Relaxed structures: IrSnSe

In IrSnSe, one Sn atom in 12 was replaced by Al, Sb or Bi. All runs used one cell of 36 atoms, in which the atoms and the lattice relaxed.

Al substituting for Sn in IrSnSe (P21/c), 1 in 12, relaxed in r2SCAN:
36
Lattice="6.4038 6.3625 0.0212 2.5325 -6.372 -5.9274 -3.894 6.3762 -5.9527" pbc="T T T"
Se 0.399 0.827 -10.765
Ir -0.28 3.143 -10.072
Se 2.019 4.013 -10.004
Sn 4.998 5.473 -9.621
Sn 2.579 0.894 -8.185
Sn 2.579 7.278 -8.186
Se 5.554 2.344 -7.803
Se -0.922 2.419 -7.773
Ir 1.445 -3.147 -7.739
Ir 1.423 3.226 -7.733
Ir 4.881 0.036 -7.088
Ir -1.578 6.338 -7.071
Ir 4.87 6.415 -7.098
Se 0.762 -0.83 -7.047
Se 0.729 5.529 -7.048
Sn 3.733 4.074 -6.65
Sn 3.75 -2.308 -6.637
Al -2.701 4.081 -6.633
Sn 1.311 2.296 -5.224
Sn 7.721 2.289 -5.205
Sn 1.334 8.675 -5.246
Ir 0.176 -0.038 -4.772
Se 4.278 0.818 -4.813
Ir 0.174 6.337 -4.77
Se 4.289 7.213 -4.832
Ir 6.581 -0.047 -4.744
Ir 3.614 9.524 -4.161
Ir 3.611 3.142 -4.133
Se -0.516 4.023 -4.105
Se 5.919 4.015 -4.041
Sn 2.471 5.48 -3.68
Sn 2.446 -0.922 -3.631
Sn 0.064 0.873 -2.241
Se 3.042 2.348 -1.856
Ir 5.35 3.244 -1.776
Se 4.655 5.526 -1.079

Al substituting for Sn in IrSnSe (P21/c), 1 in 12, relaxed in PBEsol:
36
Lattice="6.3723 6.3299 0.0147 2.527 -6.3404 -5.8868 -3.8682 6.3427 -5.9026" pbc="T T T"
Se 0.405 0.825 -10.68
Ir -0.257 3.112 -9.991
Se 2.027 3.993 -9.937
Sn 4.981 5.433 -9.552
Sn 2.579 0.899 -8.125
Sn 2.579 7.25 -8.126
Ir 1.438 -3.119 -7.69
Se 5.53 2.329 -7.744
Se -0.916 2.405 -7.707
Ir 1.416 3.219 -7.681
Se 0.772 -0.83 -7.002
Ir 4.875 0.046 -7.035
Se 0.741 5.497 -7.001
Ir -1.55 6.324 -7.015
Ir 4.865 6.393 -7.046
Sn 3.74 -2.291 -6.595
Al -2.688 4.074 -6.577
Sn 3.721 4.063 -6.602
Sn 1.313 2.273 -5.187
Sn 7.691 2.266 -5.176
Sn 1.333 8.619 -5.204
Se 4.256 0.813 -4.773
Se 4.268 7.179 -4.795
Ir 0.171 -0.051 -4.742
Ir 6.545 -0.059 -4.719
Ir 0.171 6.293 -4.738
Ir 3.606 3.112 -4.097
Se -0.504 4.006 -4.08
Ir 3.609 9.463 -4.127
Se 5.898 3.996 -4.025
Sn 2.461 5.44 -3.652
Sn 2.435 -0.931 -3.608
Sn 0.068 0.881 -2.228
Se 3.024 2.324 -1.836
Ir 5.315 3.237 -1.772
Se 4.641 5.496 -1.08

Sb substituting for Sn in IrSnSe (P21/c), 1 in 12, relaxed in r2SCAN:
36
Lattice="6.4288 6.3605 0.0375 2.5298 -6.3723 -5.9629 -3.9205 6.3705 -5.995" pbc="T T T"
Se 0.387 0.831 -10.843
Ir -0.31 3.148 -10.15
Se 1.998 4.017 -10.043
Sn 4.991 5.489 -9.653
Sn 2.566 0.883 -8.223
Sn 2.553 7.234 -8.229
Se -0.873 2.342 -7.874
Se 5.56 2.352 -7.856
Ir 1.444 -3.145 -7.761
Ir 1.419 3.224 -7.753
Ir -1.588 6.376 -7.182
Se 0.75 -0.832 -7.068
Ir 4.88 0.03 -7.147
Se 0.746 5.536 -7.054
Ir 4.864 6.406 -7.139
Sn 3.748 -2.306 -6.666
Sb -2.693 4.045 -6.711
Sn 3.737 4.063 -6.676
Sn 1.302 2.298 -5.247
Sn 7.732 2.294 -5.216
Sn 1.27 8.658 -5.228
Se 4.298 0.831 -4.86
Ir 0.165 -0.038 -4.784
Ir 0.162 6.323 -4.764
Se 4.285 7.186 -4.85
Ir 6.601 -0.043 -4.743
Ir 3.614 3.138 -4.165
Ir 3.597 9.523 -4.205
Se -0.489 4.017 -4.067
Se 5.911 4.009 -4.066
Sn 2.478 -0.879 -3.715
Sn 2.473 5.471 -3.686
Sn 0.034 0.888 -2.276
Se 3.041 2.332 -1.871
Ir 5.377 3.215 -1.729
Se 4.653 5.539 -1.065

Sb substituting for Sn in IrSnSe (P21/c), 1 in 12, relaxed in PBEsol:
36
Lattice="6.3962 6.3286 0.0202 2.5317 -6.3394 -5.9208 -3.8856 6.3392 -5.9384" pbc="T T T"
Se 0.404 0.832 -10.751
Ir -0.274 3.123 -10.064
Se 2.019 4.001 -9.975
Sn 4.988 5.452 -9.587
Sn 2.575 0.889 -8.166
Sn 2.562 7.21 -8.173
Se -0.852 2.327 -7.805
Se 5.544 2.338 -7.801
Ir 1.444 -3.118 -7.711
Ir 1.423 3.22 -7.702
Ir 4.882 0.043 -7.096
Ir -1.549 6.355 -7.11
Ir 4.867 6.387 -7.087
Se 0.769 -0.83 -7.02
Se 0.767 5.507 -7.008
Sn 3.742 -2.283 -6.622
Sb -2.665 4.034 -6.65
Sn 3.733 4.053 -6.629
Sn 1.313 2.277 -5.209
Sn 7.708 2.273 -5.197
Sn 1.28 8.607 -5.193
Ir 0.167 -0.047 -4.754
Se 4.283 0.83 -4.825
Se 4.27 7.153 -4.814
Ir 6.57 -0.054 -4.731
Ir 0.161 6.283 -4.739
Ir 3.6 9.465 -4.171
Ir 3.618 3.112 -4.13
Se 5.901 3.992 -4.054
Se -0.473 3.999 -4.043
Sn 2.474 -0.884 -3.69
Sn 2.465 5.434 -3.663
Sn 0.044 0.894 -2.259
Se 3.025 2.319 -1.856
Ir 5.341 3.211 -1.742
Se 4.638 5.509 -1.077

Bi substituting for Sn in IrSnSe (P21/c), 1 in 12, relaxed in r2SCAN:
36
Lattice="6.453 6.381 0.0293 2.5304 -6.3759 -5.9693 -3.9159 6.3791 -6.0043" pbc="T T T"
Se 0.396 0.843 -10.869
Ir -0.295 3.162 -10.174
Se 2.016 4.031 -10.061
Sn 5.013 5.502 -9.665
Sn 2.581 0.887 -8.239
Sn 2.572 7.251 -8.248
Se -0.83 2.315 -7.906
Se 5.581 2.365 -7.852
Ir 1.446 -3.145 -7.758
Ir 1.444 3.231 -7.767
Ir 4.894 0.042 -7.162
Ir 4.891 6.424 -7.158
Ir -1.538 6.451 -7.21
Se 0.756 -0.831 -7.069
Se 0.772 5.553 -7.069
Sn 3.748 -2.289 -6.675
Bi -2.675 4.06 -6.733
Sn 3.755 4.081 -6.688
Sn 1.31 2.306 -5.256
Sn 7.76 2.308 -5.223
Sn 1.286 8.674 -5.242
Se 4.318 0.844 -4.874
Se 4.309 7.202 -4.856
Ir 0.171 -0.035 -4.783
Ir 6.623 -0.034 -4.755
Ir 0.169 6.337 -4.78
Ir 3.627 3.154 -4.18
Ir 3.608 9.525 -4.169
Se -0.5 4.021 -4.07
Se 5.928 4.026 -4.074
Sn 2.5 -0.861 -3.728
Sn 2.484 5.488 -3.699
Sn 0.041 0.899 -2.28
Se 3.039 2.361 -1.89
Ir 5.345 3.211 -1.757
Se 4.669 5.551 -1.077

Bi substituting for Sn in IrSnSe (P21/c), 1 in 12, relaxed in PBEsol:
36
Lattice="6.4303 6.3535 -0.0028 2.5428 -6.3403 -5.9226 -3.8726 6.3517 -5.9398" pbc="T T T"
Se 0.432 0.85 -10.766
Ir -0.236 3.143 -10.074
Se 2.059 4.024 -9.995
Sn 5.032 5.473 -9.603
Sn 2.609 0.9 -8.181
Sn 2.601 7.239 -8.194
Se -0.786 2.303 -7.821
Se 5.588 2.359 -7.791
Ir 1.458 -3.113 -7.707
Ir 1.469 3.234 -7.723
Ir 4.914 0.063 -7.103
Ir -1.486 6.43 -7.118
Ir 4.918 6.412 -7.106
Se 0.789 -0.825 -7.019
Se 0.806 5.53 -7.025
Bi -2.636 4.042 -6.666
Sn 3.762 -2.264 -6.631
Sn 3.77 4.08 -6.644
Sn 1.333 2.295 -5.218
Sn 7.756 2.296 -5.214
Sn 1.311 8.631 -5.215
Ir 0.179 -0.038 -4.757
Ir 6.604 -0.038 -4.757
Se 4.316 0.849 -4.839
Ir 0.178 6.302 -4.76
Se 4.311 7.175 -4.824
Ir 3.648 3.138 -4.151
Se -0.483 4.008 -4.053
Se 5.937 4.019 -4.073
Ir 3.625 9.468 -4.129
Sn 2.503 -0.863 -3.699
Sn 2.487 5.457 -3.68
Sn 0.056 0.903 -2.258
Se 3.026 2.349 -1.885
Ir 5.299 3.215 -1.789
Se 4.66 5.524 -1.104
